Relaxed structures: Hf2PtNi

In Hf2PtNi, every Pt atom was replaced by Cu, Ag or Au. Each began in the structure of Hf2PtNi, and the atoms and the lattice relaxed within its symmetry.

Hf2PtNi (Amm2), relaxed in PBEsol (our DFT code):
{"group": "Amm2", "cell": {"a": 4.136, "b": 3.32, "c": 9.996}, "sites": [["Hf", "2a", 0, 0, 0.9997], ["Hf", "2b", 0.5, 0, 0.2855], ["Ni", "2a", 0, 0, 0.7357], ["Pt", "2b", 0.5, 0, 0.5609]]}

Hf2PtNi (Amm2), relaxed in LDA (VASP):
{"group": "Amm2", "cell": {"a": 4.087, "b": 3.299, "c": 9.91}, "sites": [["Hf", "2a", 0, 0, 0.9996], ["Hf", "2b", 0.5, 0, 0.2849], ["Ni", "2a", 0, 0, 0.7368], ["Pt", "2b", 0.5, 0, 0.5604]]}

Hf2PtNi (Amm2), relaxed in r2SCAN+rVV10 (our DFT code):
{"group": "Amm2", "cell": {"a": 4.144, "b": 3.316, "c": 10.053}, "sites": [["Hf", "2a", 0, 0, 0.9999], ["Hf", "2b", 0.5, 0, 0.2852], ["Ni", "2a", 0, 0, 0.7363], ["Pt", "2b", 0.5, 0, 0.5604]]}

Hf2CuNi (Amm2), relaxed in r2SCAN (our DFT code):
{"group": "Amm2", "cell": {"a": 4.091, "b": 3.254, "c": 9.889}, "sites": [["Cu", "2b", 0.5, 0, 0.5667], ["Hf", "2a", 0, 0, 0.0023], ["Hf", "2b", 0.5, 0, 0.2878], ["Ni", "2a", 0, 0, 0.7249]]}

Hf2CuNi (Amm2), relaxed in LDA (VASP):
{"group": "Amm2", "cell": {"a": 4.028, "b": 3.182, "c": 9.733}, "sites": [["Cu", "2b", 0.5, 0, 0.568], ["Hf", "2a", 0, 0, 0], ["Hf", "2b", 0.5, 0, 0.2892], ["Ni", "2a", 0, 0, 0.7245]]}

Hf2CuNi (Amm2), relaxed in r2SCAN+rVV10 (our DFT code):
{"group": "Amm2", "cell": {"a": 4.078, "b": 3.239, "c": 9.859}, "sites": [["Cu", "2b", 0.5, 0, 0.5668], ["Hf", "2a", 0, 0, 0.002], ["Hf", "2b", 0.5, 0, 0.2881], ["Ni", "2a", 0, 0, 0.7249]]}

Hf2AgNi (Amm2), unstable to distortion according to a learned potential, relaxed in PBEsol (our DFT code):
{"group": "Amm2", "cell": {"a": 4.241, "b": 3.206, "c": 10.317}, "sites": [["Ag", "2b", 0.5, 0, 0.5707], ["Hf", "2a", 0, 0, 0.9854], ["Hf", "2b", 0.5, 0, 0.2933], ["Ni", "2a", 0, 0, 0.7324]]}

Hf2AgNi (Amm2), unstable to distortion according to a learned potential, relaxed in LDA (VASP):
{"group": "Amm2", "cell": {"a": 4.189, "b": 3.16, "c": 10.243}, "sites": [["Ag", "2b", 0.5, 0, 0.571], ["Hf", "2a", 0, 0, 0.9848], ["Hf", "2b", 0.5, 0, 0.2932], ["Ni", "2a", 0, 0, 0.7328]]}

Hf2AgNi (Amm2), unstable to distortion according to a learned potential, relaxed in r2SCAN+rVV10 (our DFT code):
{"group": "Amm2", "cell": {"a": 4.243, "b": 3.245, "c": 10.305}, "sites": [["Ag", "2b", 0.5, 0, 0.5696], ["Hf", "2a", 0, 0, 0.9869], ["Hf", "2b", 0.5, 0, 0.292], ["Ni", "2a", 0, 0, 0.7333]]}

Hf2AuNi (Amm2), relaxed in PBEsol (our DFT code):
{"group": "Amm2", "cell": {"a": 4.182, "b": 3.336, "c": 10.144}, "sites": [["Au", "2b", 0.5, 0, 0.5661], ["Hf", "2a", 0, 0, 0.9931], ["Hf", "2b", 0.5, 0, 0.2884], ["Ni", "2a", 0, 0, 0.7342]]}

Hf2AuNi (Amm2), relaxed in LDA (VASP):
{"group": "Amm2", "cell": {"a": 4.144, "b": 3.294, "c": 10.064}, "sites": [["Au", "2b", 0.5, 0, 0.5664], ["Hf", "2a", 0, 0, 0.9923], ["Hf", "2b", 0.5, 0, 0.2885], ["Ni", "2a", 0, 0, 0.7346]]}

Hf2AuNi (Amm2), relaxed in r2SCAN+rVV10 (our DFT code):
{"group": "Amm2", "cell": {"a": 4.18, "b": 3.359, "c": 10.176}, "sites": [["Au", "2b", 0.5, 0, 0.5648], ["Hf", "2a", 0, 0, 0.994], ["Hf", "2b", 0.5, 0, 0.2872], ["Ni", "2a", 0, 0, 0.7358]]}

Hf2CuNi (Amm2), held on the lattice of Hf2PtNi, relaxed in r2SCAN (our DFT code):
{"group": "Amm2", "cell": {"a": 4.154, "b": 3.333, "c": 10.084}, "sites": [["Cu", "2b", 0.5, 0, 0.5666], ["Hf", "2a", 0, 0, 0.0047], ["Hf", "2b", 0.5, 0, 0.2863], ["Ni", "2a", 0, 0, 0.7242]]}

Hf2CuNi (Amm2), held on the lattice of Hf2PtNi, relaxed in PBEsol (our DFT code):
{"group": "Amm2", "cell": {"a": 4.136, "b": 3.32, "c": 9.996}, "sites": [["Cu", "2b", 0.5, 0, 0.5676], ["Hf", "2a", 0, 0, 0.0031], ["Hf", "2b", 0.5, 0, 0.2874], ["Ni", "2a", 0, 0, 0.7236]]}

Hf2CuNi (Amm2), held on the lattice of Hf2PtNi, relaxed in LDA (VASP):
{"group": "Amm2", "cell": {"a": 4.087, "b": 3.299, "c": 9.91}, "sites": [["Cu", "2b", 0.5, 0, 0.5676], ["Hf", "2a", 0, 0, 0.0033], ["Hf", "2b", 0.5, 0, 0.2871], ["Ni", "2a", 0, 0, 0.7238]]}

Hf2CuNi (Amm2), held on the lattice of Hf2PtNi, relaxed in r2SCAN+rVV10 (our DFT code):
{"group": "Amm2", "cell": {"a": 4.144, "b": 3.316, "c": 10.053}, "sites": [["Cu", "2b", 0.5, 0, 0.5666], ["Hf", "2a", 0, 0, 0.0043], ["Hf", "2b", 0.5, 0, 0.2866], ["Ni", "2a", 0, 0, 0.7243]]}
